Crystal record: Hf3ZrN4O2 (Amm2)

Hf3ZrN4O2 was built from Zr2N2O (C2/m) by replacing 75% of the Zr by Hf in an ordered pattern.

How was it computed?
HSE06: hybrid DFT (VASP), gave the structure
r2SCAN: meta-GGA DFT (VASP), relaxed for itself
MACE-MPA-0: machine-learned potential, relaxed for itself
TPSSh: hybrid DFT (VASP), at the HSE06 geometry

Computing times, on virtual CPUs of a shared Intel Xeon server
Method | k-points | One run
HSE06 (VASP) | 3×3×3 | 7.5 min on 8 CPUs
r2SCAN (VASP) | 5×4×5 | 4.4 min on 1 CPU
mTASK (VASP) | 5×4×5 | 4.3 min on 1 CPU
TPSSh (VASP) | 3×2×3 | 3 min on 6 CPUs
MACE-MPA-0 | n/a | under 1 s on 1 CPU
One run is the wall time to compute the 10-atom cell from scratch, at fixed geometry with those k-points, plus any analysis of its bands, orbitals and charges, which differs between methods. Semilocal runs correct the energies, forces and stresses of HSE06 (VASP) for a coarse k-mesh, and a single run's time leaves them out.

TPSSh is a global hybrid on the meta-GGA TPSS. The HSE06 k-mesh is coarse, which can put its gap about 0.05 eV off.

What does the calculation predict?
Property | Method and value
Band gap (eV) | HSE06 gives 2.92, r2SCAN gives 2.25, TPSSh gives 2.59
Formation energy (eV/atom) | HSE06 gives −2.397, r2SCAN gives −2.504, MACE-MPA-0 gives −2.265
Volume per atom (Å³) | HSE06 gives 17.21, r2SCAN gives 17.31, MACE-MPA-0 gives 17.67
Bulk modulus (GPa) | MACE-MPA-0 gives 127

In HSE06 the gap is indirect; the conduction edge is mainly Hf d and Zr d.

What is known of its stability?
At 0 K, MACE-MPA-0 finds no imaginary vibration in a supercell of 80 atoms.

Where are the atoms?
Orthorhombic, Amm2 (No. 38), with a = 5.626 Å, b = 5.626 Å, c = 10.876 Å
N 8f (0.249, 0.251, 0.2493)
O 2a (0, 0, 0.9994), 2b (1/2, 0, 0.5022)
Hf 2a (0, 0, 0.1778), 2b (1/2, 0, 0.6796), 2a (0, 0, 0.8209)
Zr 2b (1/2, 0, 0.3229)

Hf has 4 N at 2.13 and 1 O at 1.93 to 1.94 Å; Zr has 4 N at 2.15 and 1 O at 1.95 Å.